Relaxed structures: InBP2

Biaxial strain was applied to InBP2 in the (0001) plane. Positive strain is tensile. Indices refer to the conventional cell of the ordered crystal (R3m). The atoms and the rest of the lattice relaxed, so that the only stress is the imposed one.

InBP2 (R3m), -3.6% biaxial strain in the (0001) plane, relaxed in PBE (GPAW):
{"group": "R3m", "cell": {"a": 3.549, "c": 19.288}, "sites": [["B", "3a", 0, 0, 0.0026], ["In", "3a", 0, 0, 0.5061], ["P", "3a", 0, 0, 0.1034], ["P", "3a", 0, 0, 0.638]]}

InBP2 (R3m), -3.6% biaxial strain in the (0001) plane, other dimensions held, relaxed in PBE (GPAW):
{"group": "R3m", "cell": {"a": 3.549, "c": 18.909}, "sites": [["B", "3a", 0, 0, 0.0021], ["In", "3a", 0, 0, 0.5059], ["P", "3a", 0, 0, 0.104], ["P", "3a", 0, 0, 0.6381]]}
